Computed properties of Ba2CdIn2O6 (C2/m)

This crystal was built from Ba2CdB2O6 (C2/m) by replacing B by In.

How was it computed?
The geometry is from r2SCAN (500 eV cutoff) under symmetry constraints. Values from the hybrid HSE06 and PBEsol follow a separate relaxation.

Computing times, on virtual CPUs of a shared AMD EPYC server
Method | k-points | One run
r2SCAN | 5×5×4 | 88 s on 1 CPU
PBEsol | 5×5×4 | 46 s on 1 CPU
r2SCAN+D3(BJ)-ATM | 5×5×4 | 38 s on 1 CPU
HSE06 | 3×3×3 | 74 s on 1 CPU
HISS | 3×3×3 | 68 s on 1 CPU
One run is the wall time to compute the 11-atom cell from scratch, at fixed geometry with those k-points, plus any analysis of its bands, orbitals and charges, which differs between methods. Semilocal runs correct the energies, forces and stresses of HSE06 and HISS for a coarse k-mesh, and a single run's time leaves them out.

A machine-learned potential finds that this structure, once disturbed, distorts and gains at least 183 meV per atom. The HSE06 k-mesh is coarse, which can put its gap about 0.05 eV off.

Where are the atoms?
Monoclinic, C2/m (No. 12), with a = 10.594 Å, b = 6.332 Å, c = 6.367 Å, β = 114.7°
In 4i (0.4300, 0, 0.226)
O 4i (0.2270, 0, 0.070), 8j (0.0621, 0.254, 0.302)
Cd 2a (0, 0, 0)
Ba 4i (0.2023, 0, 0.640)

Ba has 5 O at 2.60 to 2.83 Å; Cd has 6 O at 2.26 to 2.38 Å; In has 3 O at 1.96 to 2.01 Å.

What does the calculation predict?
Property | Method and value
Band gap (eV) | r2SCAN gives 1.60, HSE06 gives 2.53, PBEsol gives 1.11
Formation energy (eV/atom) | r2SCAN gives −1.831, HSE06 gives −1.633, PBEsol gives −1.666
Volume per atom (Å³) | r2SCAN gives 17.64, HSE06 gives 17.84, PBEsol gives 17.36
Harmonic-mean electron mass (m_e) | r2SCAN gives 0.378, HSE06 gives 0.385, PBEsol gives 0.351
Mean electronic permittivity | r2SCAN gives 4.47
Highest TO phonon at Γ (cm⁻¹) | r2SCAN gives 665, HSE06 gives 677, PBEsol gives 649

In r2SCAN the valence edge is mainly O p. The hybrid HISS in a DFT program disagrees on the band gap, giving 3.32 eV.

What is known of its stability?
At 0 K, r2SCAN finds it unstable, with imaginary vibration at the zone centre (down to 112i cm⁻¹).